Crystal record: PtPdCl8 (Imm2)

This crystal was derived from PtPdF8 (C2; itself made from PdF4 by substitution) by replacing F by Cl.

How was it computed?
The geometry is from PBE (Quantum ESPRESSO, 80 Ry cutoff) under symmetry constraints. Single-point runs followed with SCAN (VASP). Values from the machine-learned potential PET-MAD-S 1.6 follow a separate relaxation.

Computing times, on virtual CPUs of a shared server
Method | k-points | One run
PBE (Quantum ESPRESSO) | 5×5×5 | 4.9 min on 8 CPUs
SCAN (VASP) | 5×5×5 | not given
PET-MAD-S 1.6 | n/a | under 1 s on 1 CPU
One run is the wall time to compute the 10-atom cell from scratch, at fixed geometry with those k-points, plus any analysis of its bands, orbitals and charges, which differs between methods.

The density of states is a broadened average over interpolated bands, and can be 20% or more from the value at the Fermi level itself.

Where are the atoms?
The crystal is orthorhombic (Imm2). Its primitive cell in fractional coordinates:
a, b, c = 6.788, 6.788, 8.027 Å; α, β, γ = 126.25°, 126.25°, 68.76°
Cl 0.4328 0.9886 0.7107
Cl 0.0114 0.5672 0.2893
Cl 0.0137 0.9863 0.8086
Cl 0.0137 0.9863 0.1914
Cl 0.56 0.0454 0.3027
Cl 0.9546 0.44 0.6973
Cl 0.4652 0.5348 0.7943
Cl 0.4652 0.5348 0.2057
Pd 0.0176 0.9824 0.5
Pt 0.2619 0.7381 0

What does the calculation predict?
Method | Formation energy (eV/atom) | Volume per atom (Å³) | Density of states at E_F (states/eV per atom) | Highest phonon at Γ (cm⁻¹)
PBE | −0.320 | 24.06 | 0.59 | n/a
PET-MAD-S 1.6 | −0.464 | 22.73 | n/a | 366
SCAN | n/a | n/a | 0.48 | n/a

It has no band gap in PBE. Local-orbital RPBE in the program SIESTA disagrees on the density of states at E_F, giving 0.77 states/eV per atom.

What is known of its stability?
At 0 K, local-orbital RPBE in the program SIESTA finds no imaginary vibration at the zone centre, though PET-MAD-S 1.6 finds almost no stiffness against one strain.